Relaxed structures: Cu2ZnSnS4

One point defect at a time was put into Cu2ZnSnS4: S vacancy; Zn-on-Sn antisite. The perfect cell has 32 atoms. Its lattice was held, and the atoms relaxed.

A neutral S vacancy in Cu2ZnSnS4 (I-42m), 32-atom cell, relaxed in PBE:
31
Lattice="5.4632 5.4632 0 -5.4632 5.4632 0 0 5.4632 10.9514" pbc="T T T"
Zn 0.013 5.45 0.031
Sn -2.697 8.161 0.009
Sn 2.762 8.165 0.006
S 1.353 4.11 1.454
S -1.301 6.765 1.483
S 4.17 6.757 1.464
S 1.344 9.582 1.454
Cu 0.092 2.628 2.729
Cu 2.835 5.371 2.729
Cu -2.734 5.425 2.769
Cu 0.038 8.197 2.769
S -1.329 4.018 3.955
S 1.445 6.792 3.955
S -4.076 6.766 4.064
S -1.303 9.54 4.064
Zn 2.31 8.616 5.076
Zn -2.683 8.146 5.294
Sn -0.021 5.485 5.482
Sn -0.335 11.261 5.765
S -4.013 9.476 6.845
S -1.423 6.886 6.922
S 1.351 9.575 6.864
Cu 0.021 8.2 8.115
Cu 2.726 10.906 8.115
Cu -3.031 10.579 8.531
Cu 0.347 13.957 8.531
S 1.311 6.806 9.468
S -1.263 9.566 9.485
S 4.121 9.615 9.468
S 1.36 12.189 9.485
Zn -5.443 10.906 10.945

A neutral Zn-on-Sn antisite in Cu2ZnSnS4 (I-42m), 32-atom cell, spin-polarized, relaxed in PBE:
{"group": "I-4m2", "cell": {"a": 7.726, "c": 21.903}, "sites": [["Cu", "16j", 0.2434, 0.2502, 0.8777], ["S", "8i", 0, 0.2418, 0.683], ["S", "8i", 0, 0.2426, 0.1821], ["S", "8i", 0, 0.2484, 0.9368], ["S", "8i", 0, 0.2587, 0.4333], ["Sn", "2b", 0, 0, 0.5], ["Sn", "2c", 0, 0.5, 0.25], ["Sn", "2d", 0, 0.5, 0.75], ["Zn", "2a", 0, 0, 0], ["Zn", "4e", 0, 0, 0.2494], ["Zn", "4f", 0, 0.5, 0.5046]]}
